Relaxed structures: Cd3STe2

Films of Cd3STe2 were cut with (010) or (100) faces. Each has the bulk's composition, and bare surfaces. Indices refer to the conventional cell of the ordered crystal (Imm2). On the cubic axes of the simpler crystal in which S and Te aren't told apart, (010) is of the type {110} and (100) is of the type {110}. The in-plane lattice was held at the bulk's, and all atoms relaxed.

Cd3STe2 (Imm2), relaxed in HSE06 (our DFT code):
{"group": "Imm2", "cell": {"a": 4.48, "b": 13.467, "c": 6.31}, "sites": [["Cd", "2b", 0, 0.5, 0.9676], ["Cd", "4d", 0, 0.1535, 0.0171], ["S", "2a", 0, 0, 0.2544], ["Te", "4d", 0, 0.3354, 0.2469]]}

The (010) surface of Cd3STe2 (Imm2), 13.3 Å film, relaxed in HSE06 (our DFT code):
12
Lattice="6.3103 0 0 0 4.48 0 0 0 24.049" pbc="T T F"
Te 4.766 0 6.22
Cd 3.429 2.24 7.127
Cd 0.103 0 8.504
S 1.471 2.24 8.694
Te 4.661 0 10.794
Cd 2.923 2.24 10.823
Cd 6.078 0 13.226
Te 1.506 2.24 13.255
S 4.626 0 15.355
Cd 3.258 2.24 15.545
Cd 0.274 0 16.922
Te 1.611 2.24 17.829

The (010) surface of Cd3STe2 (Imm2), 13.3 Å film, relaxed in PBEsol (Quantum ESPRESSO):
12
Lattice="6.2455 0 0 0 4.442 0 0 0 24.049" pbc="T T F"
Te 4.723 0 6.256
Cd 3.412 2.221 7.215
Cd 0.099 0 8.533
S 1.438 2.221 8.73
Te 4.614 0 10.802
Cd 2.889 2.221 10.829
Cd 6.011 0 13.22
Te 1.491 2.221 13.247
S 4.561 0 15.319
Cd 3.221 2.221 15.516
Cd 0.29 0 16.834
Te 1.601 2.221 17.793

The (010) surface of Cd3STe2 (Imm2), 13.3 Å film, relaxed in r2SCAN (our DFT code):
12
Lattice="6.2937 0 0 0 4.4804 0 0 0 24.049" pbc="T T F"
Te 4.755 0 6.216
Cd 3.44 2.24 7.16
Cd 0.104 0 8.501
S 1.459 2.24 8.699
Te 4.644 0 10.788
Cd 2.906 2.24 10.828
Cd 6.053 0 13.221
Te 1.497 2.24 13.261
S 4.606 0 15.35
Cd 3.251 2.24 15.548
Cd 0.293 0 16.889
Te 1.608 2.24 17.833

The (100) surface of Cd3STe2 (Imm2), 11.1 Å film, relaxed in HSE06 (our DFT code):
30
Lattice="6.3103 0 0 0 13.4665 0 0 0 21.8665" pbc="T T F"
Te 1.57 2.191 6.164
Te 1.57 11.275 6.164
S 1.544 6.733 6.551
Cd 2.715 4.592 6.918
Cd 2.715 8.875 6.918
Cd 3.009 0 7.081
Cd 0.066 2.086 8.549
Cd 0.066 11.38 8.549
Te 4.856 4.489 8.684
Cd 0.281 6.733 8.74
Te 4.856 8.978 8.684
S 4.867 0 8.759
Cd 3.484 0 10.933
Te 1.656 2.192 10.933
Cd 3.147 4.62 10.933
S 1.675 6.733 10.933
Cd 3.147 8.847 10.933
Te 1.656 11.275 10.933
S 4.867 0 13.108
Cd 0.281 6.733 13.126
Te 4.856 4.489 13.182
Te 4.856 8.978 13.182
Cd 0.066 2.086 13.318
Cd 0.066 11.38 13.318
Cd 3.009 0 14.786
Cd 2.715 4.592 14.949
Cd 2.715 8.875 14.949
S 1.544 6.733 15.316
Te 1.57 2.191 15.703
Te 1.57 11.275 15.703

The (100) surface of Cd3STe2 (Imm2), 11.1 Å film, relaxed in PBEsol (Quantum ESPRESSO):
30
Lattice="6.2455 0 0 0 13.3464 0 0 0 21.8665" pbc="T T F"
Te 1.545 2.169 6.182
Te 1.545 11.177 6.182
S 1.502 6.673 6.552
Cd 2.666 4.553 6.986
Cd 2.666 8.793 6.986
Cd 2.961 0 7.151
Cd 0.08 2.062 8.565
Cd 0.08 11.285 8.565
Te 4.82 4.446 8.707
Te 4.82 8.9 8.707
S 4.83 0 8.784
Cd 0.296 6.673 8.758
Cd 3.456 0 10.933
Te 1.643 2.172 10.933
Cd 3.12 4.579 10.933
S 1.663 6.673 10.933
Cd 3.12 8.767 10.933
Te 1.643 11.174 10.933
S 4.83 0 13.082
Cd 0.296 6.673 13.109
Te 4.82 4.446 13.159
Te 4.82 8.9 13.159
Cd 0.08 2.062 13.302
Cd 0.08 11.285 13.302
Cd 2.961 0 14.716
Cd 2.666 4.553 14.881
Cd 2.666 8.793 14.881
S 1.502 6.673 15.315
Te 1.545 2.169 15.684
Te 1.545 11.177 15.684

The (100) surface of Cd3STe2 (Imm2), 11.1 Å film, relaxed in r2SCAN (our DFT code):
30
Lattice="6.2937 0 0 0 13.459 0 0 0 21.8665" pbc="T T F"
Te 1.562 2.189 6.154
Te 1.562 11.27 6.154
S 1.528 6.73 6.54
Cd 2.688 4.587 6.944
Cd 2.688 8.872 6.944
Cd 2.988 0 7.103
Cd 0.076 2.082 8.546
Cd 0.076 11.377 8.546
Te 4.85 4.485 8.684
Cd 0.289 6.73 8.744
Te 4.85 8.974 8.684
S 4.862 0 8.762
Cd 3.486 0 10.933
Te 1.657 2.189 10.933
Cd 3.145 4.616 10.933
S 1.677 6.73 10.933
Cd 3.145 8.843 10.933
Te 1.657 11.27 10.933
S 4.862 0 13.105
Cd 0.289 6.73 13.122
Te 4.85 4.485 13.183
Te 4.85 8.974 13.183
Cd 0.076 2.082 13.32
Cd 0.076 11.377 13.32
Cd 2.988 0 14.763
Cd 2.688 4.587 14.923
Cd 2.688 8.872 14.923
S 1.528 6.73 15.326
Te 1.562 2.189 15.713
Te 1.562 11.27 15.713
